KNaBaSn (F-43m)

This crystal was built from KNaCaSn (F-43m) by replacing Ca by Ba.

Method
The geometry is from r2SCAN (VASP, 520 eV cutoff) under symmetry constraints. Single-point runs followed with the hybrid HSE06 (VASP).

Computing times, on virtual CPUs of a shared Intel Xeon server
Method | k-points | One run
r2SCAN (VASP) | 8×8×8 | 2.8 min on 1 CPU
MS2 (VASP) | 8×8×8 | 6 min on 1 CPU
TASK (VASP) | 8×8×8 | 20 min on 1 CPU
HSE06 (VASP) | 8×8×8 | 7.6 min on 12 CPUs
B1WC (VASP) | 3×3×3 | 2.5 min on 1 CPU
One run is the wall time to compute the 4-atom cell from scratch, at fixed geometry with those k-points, plus any analysis of its bands, orbitals and charges, which differs between methods. HSE06 (VASP) takes its exact exchange from every second k-point along each axis. Semilocal runs correct the energies, forces and stresses of B1WC (VASP) for a coarse k-mesh, and a single run's time leaves them out.

A mobility here is the drift mobility that phonons alone allow, with no impurities, defects or alloy disorder; a Hall mobility can be 0.6 to 2 times that. It is from the Boltzmann equation at the r2SCAN geometry, with bands fitted to a separate HSE06 run and spin–orbit coupling added. The phonons and couplings are PBEsol's, as the program for them takes no meta-GGA. The phonons are adjusted to match the speeds of sound and zone-centre vibrations of r2SCAN (VASP), and PBEsol's permittivity is lowered by a rule tuned to measured ones. In tests with r2SCAN the mobility was 0.7 to 1.2 times the highest measured one for the purest crystals (Si, Ge, GaAs and InP). Across 33 crystals this ratio was typically 1.3, as it was with PBEsol, and between 0.8 and 5 in four cases out of five. A change of under about 10% can be numerical. For electrons, two kinds of valley lie so close in energy that HSE06's usual error could change the mobility greatly. A review of the runs doubts the band gap from LDA (FLEUR), as the result may owe much to the strain of another method's geometry.

Structure
The crystal is cubic (F-43m). Its primitive cell in JSON:
{"lattice_angstrom": [[0.0, 4.1479, 4.1479], [4.1479, 0.0, 4.1479], [4.1479, 4.1479, 0.0]], "species": ["Na", "K", "Ba", "Sn"], "fractional": [[0.75, 0.75, 0.75], [0.0, 0.0, 0.0], [0.25, 0.25, 0.25], [0.5, 0.5, 0.5]]}

Properties
Property | Method and value
Band gap (eV) | r2SCAN gives 1.01, HSE06 gives 1.14
Formation energy (eV/atom) | r2SCAN gives −0.402
Volume per atom (Å³) | r2SCAN gives 35.68
Electron mobility at 300 K (mean over directions), in cm²/(V s) | r2SCAN gives 78

In r2SCAN the gap is nearly direct; the valence edge is mainly Sn p; the conduction edge is mainly Ba d and K s. TASK in the program VASP disagrees on the band gap, giving 1.87 eV. All-electron LDA in the program FLEUR disagrees on the band gap, giving 0.43 eV.

Stability
At 0 K, r2SCAN finds no imaginary vibration at the zone centre.